Hexagonal Ni6TaGeSi from first principles

This crystal was derived from Pt6Ge2Si (P-6; itself made from Pt2Ge by substitution) by replacing 50% of the Ge by Ta in an ordered pattern, then replacing Pt by Ni.

The geometry is from PBEsol (Quantum ESPRESSO, 50 Ry cutoff) under symmetry constraints. Values from the machine-learned potential MACE-MPA-0 and PW91 (VASP) follow a separate relaxation.

Computing times, on virtual CPUs of a shared server
Method | k-points | One run
PBEsol (Quantum ESPRESSO) | 5×5×9 | 1.8 min on 4 CPUs
PW91 (VASP) | 5×5×9 | not given
r2SCAN (VASP) | 5×5×9 | not given
MACE-MPA-0 | n/a | under 1 s on 1 CPU
One run is the wall time to compute the 9-atom cell from scratch, at fixed geometry with those k-points, plus any analysis of its bands, orbitals and charges, which differs between methods.

A machine-learned potential finds that this structure, once disturbed, distorts and gains at least 17 meV per atom. The density of states is a broadened average over interpolated bands, and can be 20% or more from the value at the Fermi level itself. The properties listed below are for a state with no moment on Ni.

data_Ni6TaGeSi
_symmetry_space_group_name_H-M 'P-6'
_symmetry_Int_Tables_number 174
_cell_length_a 6.74
_cell_length_b 6.74
_cell_length_c 2.68
_cell_angle_alpha 90
_cell_angle_beta 90
_cell_angle_gamma 120
loop_
_atom_site_label
_atom_site_fract_x
_atom_site_fract_y
_atom_site_fract_z
Si1 0.6667 0.3333 0
Ta1 0.3333 0.6667 0
Ge1 0 0 0.5
Ni1 0.6423 0.0223 0.5
Ni2 0.2991 0.0051 0

Formation energy (eV/atom): PBEsol gives −0.297, MACE-MPA-0 gives −0.282, PW91 gives −0.262
Volume per atom (Å³): PBEsol gives 11.72, MACE-MPA-0 gives 11.99, PW91 gives 12.29
Bulk modulus (GPa): MACE-MPA-0 gives 185
Density of states at E_F (states/eV per atom): PBEsol gives 0.47, PW91 gives 0.47

It has no band gap in PBEsol.

At 0 K, MACE-MPA-0 finds a vibration that is very soft or unstable.